Computed properties of VAsH (P3m1)

VAsH was modelled from VAsF (P3m1; itself made from TiS2 by substitution) by replacing F by H.

Method
The geometry is from PBE+D3(BJ) (VASP, 520 eV cutoff) under symmetry constraints.

Computing times, on virtual CPUs of a shared server
Method | k-points | One run
PBE+D3(BJ) (VASP) | 13×13×2 | 1.9 min on 2 CPUs
One run is the wall time to compute the 9-atom cell from scratch, at fixed geometry with those k-points, plus any analysis of its bands, orbitals and charges, which differs between methods.

A machine-learned potential finds that this structure, once disturbed, distorts and gains at least 203 meV per atom. The density of states is a broadened average over interpolated bands, and can be 20% or more from the value at the Fermi level itself.

Structure
The crystal is trigonal (P3m1). Its primitive cell in POSCAR format:
VAsH
1.0
2.8021 0 0
-1.401 2.4267 0
0 0 16.6354
H V As
3 3 3
Direct
0.3333 0.6667 0.1201
0.6667 0.3333 0.234
0.6667 0.3333 0.5705
0 0 0.0707
0 0 0.2834
0 0 0.6233
0.3333 0.6667 0.4039
0.3333 0.6667 0.744
0.6667 0.3333 0.9501

Properties
Property | PBE+D3(BJ)
Formation energy (eV/atom) | 0.023
Volume per atom (Å³) | 12.57
Density of states at E_F (states/eV per atom) | 0.57

It has no band gap in PBE+D3(BJ), and the states at the Fermi level are mainly V d.

Stability
In PBE+D3(BJ) it is unstable against its elements.